Relaxed structures: V2CoNiSi2

One point defect at a time was put into V2CoNiSi2: V-on-Si antisite (next to 1 Co and 3 Ni); Si vacancy (next to 3 Co and 1 Ni); Ni vacancy. The perfect cell has 24 atoms. Its lattice was held, and the atoms relaxed.

A neutral V-on-Si antisite (next to 1 Co and 3 Ni) in V2CoNiSi2 (R3m), 24-atom cell, spin-polarized, relaxed in PBEsol (VASP):
{"group": "R3m", "cell": {"a": 7.622, "c": 18.666}, "sites": [["Co", "3a", 0, 0, 0.0002], ["Co", "9b", 0.0024, 0.5012, 0.9993], ["Ni", "3a", 0, 0, 0.4987], ["Ni", "9b", 0.0163, 0.5082, 0.5012], ["Si", "3a", 0, 0, 0.6242], ["Si", "9b", 0.001, 0.5005, 0.6261], ["Si", "9b", 0.0019, 0.501, 0.1239], ["V", "3a", 0, 0, 0.1263], ["V", "3a", 0, 0, 0.3718], ["V", "3a", 0, 0, 0.8786], ["V", "9b", 0.0022, 0.5011, 0.3742], ["V", "9b", 0.0071, 0.5036, 0.8753]]}

A neutral Si vacancy (next to 3 Co and 1 Ni) in V2CoNiSi2 (R3m), 24-atom cell, spin-polarized, relaxed in PBEsol (VASP):
{"group": "R3m", "cell": {"a": 7.622, "c": 18.666}, "sites": [["Co", "3a", 0, 0, 0.9982], ["Co", "9b", 0.0059, 0.5029, 0.9999], ["Ni", "3a", 0, 0, 0.4981], ["Ni", "9b", 0.0013, 0.5007, 0.5006], ["Si", "3a", 0, 0, 0.1239], ["Si", "9b", 0.0012, 0.5006, 0.6258], ["Si", "9b", 0.1671, 0.3343, 0.4578], ["V", "3a", 0, 0, 0.3726], ["V", "3a", 0, 0, 0.8769], ["V", "9b", 0.0085, 0.5043, 0.3717], ["V", "9b", 0.1708, 0.3417, 0.2125]]}

A neutral Ni vacancy in V2CoNiSi2 (R3m), 24-atom cell, spin-polarized, relaxed in PBEsol (VASP):
{"group": "R3m", "cell": {"a": 7.622, "c": 18.666}, "sites": [["Co", "3a", 0, 0, 0.9992], ["Co", "9b", 0.1684, 0.3369, 0.3337], ["Ni", "9b", 0.0015, 0.5008, 0.4997], ["Si", "3a", 0, 0, 0.1277], ["Si", "3a", 0, 0, 0.6273], ["Si", "9b", 0.1669, 0.3338, 0.4575], ["Si", "9b", 0.1722, 0.3444, 0.9575], ["V", "3a", 0, 0, 0.3883], ["V", "3a", 0, 0, 0.8783], ["V", "9b", 0.1687, 0.3374, 0.706], ["V", "9b", 0.189, 0.3779, 0.2055]]}
